Computed properties of GeZr3O8 (P-4m2)

GeZr3O8 was built from HfZr3O8 (P-4m2; itself made from ZrO2 by substitution) by replacing Hf by Ge.

How was it computed?
The geometry is from PBE (Quantum ESPRESSO, 45 Ry cutoff) under symmetry constraints. Single-point runs followed with the hybrid HSE06@PBE (GPAW) and r2SCAN (VASP). Values from the machine-learned potential MACE-MPA-0 follow a separate relaxation.

Computing times, on virtual CPUs of a shared server
Method | k-points | One run
PBE (Quantum ESPRESSO) | 7×7×2 | 2.4 min on 2 CPUs
r2SCAN (VASP) | 7×7×2 | not given
HSE06@PBE (GPAW) | 4×4×1 | not given
MACE-MPA-0 | n/a | under 1 s on 1 CPU
One run is the wall time to compute the 12-atom cell from scratch, at fixed geometry with those k-points, plus any analysis of its bands, orbitals and charges, which differs between methods.

A machine-learned potential finds that this structure, once disturbed, distorts and gains at least 87 meV per atom.

Where are the atoms?
data_GeZr3O8
_symmetry_space_group_name_H-M 'P-4m2'
_symmetry_Int_Tables_number 115
_cell_length_a 3.555
_cell_length_b 3.555
_cell_length_c 10.764
_cell_angle_alpha 90
_cell_angle_beta 90
_cell_angle_gamma 90
loop_
_atom_site_label
_atom_site_fract_x
_atom_site_fract_y
_atom_site_fract_z
O1 0.5 0 0.093
O2 0 0.5 0.1583
O3 0 0.5 0.4189
O4 0.5 0 0.3412
Zr1 0 0 0.2508
Zr2 0.5 0.5 0
Ge1 0.5 0.5 0.5

Zr has 8 O at 2.03 to 2.54 Å; Ge has 8 O at 1.98 to 2.47 Å.

What does the calculation predict?
Property | PBE | HSE06@PBE | MACE-MPA-0 | r2SCAN
Band gap (eV) | 1.02 | 2.23 | n/a | 1.36
Formation energy (eV/atom) | −2.812 | n/a | −2.932 | n/a
Volume per atom (Å³) | 11.34 | n/a | 11.49 | n/a

In PBE the gap is direct; the valence edge is mainly O p; the conduction edge is mainly O p and Ge s.

What is known of its stability?
At 0 K, MACE-MPA-0 finds it unstable, with imaginary vibration at the zone centre (down to 136i cm⁻¹).